Zr2Mo5CrN8 (P2/m)

The starting structure is that of MoN (P6_3/mmc), with 1/4 of the Mo replaced by Zr and 1/8 of the Mo replaced by Cr in one ordered arrangement.

The geometry is from PBEsol (VASP, 520 eV cutoff) under symmetry constraints. Values from the machine-learned potential PET-OMat-S follow a separate relaxation.

Computing times, on virtual CPUs of a shared Intel Xeon server
Method | k-points | One run
PBEsol (VASP) | 7×11×3 | 2.4 min on 8 CPUs
PET-OMat-S | n/a | under 1 s on 1 CPU
One run is the wall time to compute the 16-atom cell from scratch, at fixed geometry with those k-points, plus any analysis of its bands, orbitals and charges, which differs between methods.

A machine-learned potential finds that this structure, once disturbed, distorts and gains at least 9 meV per atom. The properties listed below are for a state with no moment on Cr. The density of states is a broadened average over interpolated bands, and can be 20% or more from the value at the Fermi level itself.

{"space_group": "P2/m (No. 10)", "abc_angstrom": [4.955, 2.881, 11.298], "angles": [90, 90.11, 90], "sites": [["N", "2n", 0.8193, 0.5, 0.1153], ["N", "2n", 0.1711, 0.5, 0.3785], ["N", "2m", 0.3434, 0, 0.1152], ["N", "2m", 0.3411, 0, 0.6244], ["Cr", "1e", 0.5, 0.5, 0], ["Zr", "2m", 0.0016, 0, 0.2476], ["Mo", "1a", 0, 0, 0], ["Mo", "1c", 0, 0, 0.5], ["Mo", "2n", 0.5007, 0.5, 0.2448], ["Mo", "1h", 0.5, 0.5, 0.5]]}

Property | Method and value
Formation energy (eV/atom) | PBEsol gives −0.846, PET-OMat-S gives −0.684
Volume per atom (Å³) | PBEsol gives 10.08, PET-OMat-S gives 10.41
Bulk modulus (GPa) | PET-OMat-S gives 284
Density of states within 0.4 eV of E_F (states/eV per atom) | PBEsol gives 0.45

It has no band gap in PBEsol.

At 0 K, PET-OMat-S finds it unstable, with imaginary vibration at the zone centre (down to 164i cm⁻¹).